Relaxed structures: HfNi2Si2

Films of HfNi2Si2 with (100) faces were cut to different thicknesses. Each has the bulk's composition, and bare surfaces. The in-plane lattice was held at the bulk's, and all atoms relaxed.

The (100) surface of HfNi2Si2 (I4/mmm), 9.3 Å film, relaxed in PBEsol:
25
Lattice="9.6113 0 0 0 3.7111 0 0 0 20.4222" pbc="T T F"
Si 1.197 1.856 6.293
Si 8.415 1.856 6.293
Ni 2.364 0 6.579
Ni 7.248 0 6.579
Hf 4.806 1.856 6.79
Hf 0 0 8.299
Ni 2.336 1.856 8.324
Ni 7.276 1.856 8.324
Si 3.638 0 8.375
Si 5.973 0 8.375
Ni 2.402 0 10.211
Ni 7.209 0 10.211
Si 1.132 1.856 10.211
Hf 4.806 1.856 10.211
Si 8.479 1.856 10.211
Si 3.638 0 12.047
Si 5.973 0 12.047
Hf 0 0 12.123
Ni 2.336 1.856 12.098
Ni 7.276 1.856 12.098
Hf 4.806 1.856 13.632
Ni 2.364 0 13.843
Ni 7.248 0 13.843
Si 1.197 1.856 14.129
Si 8.415 1.856 14.129
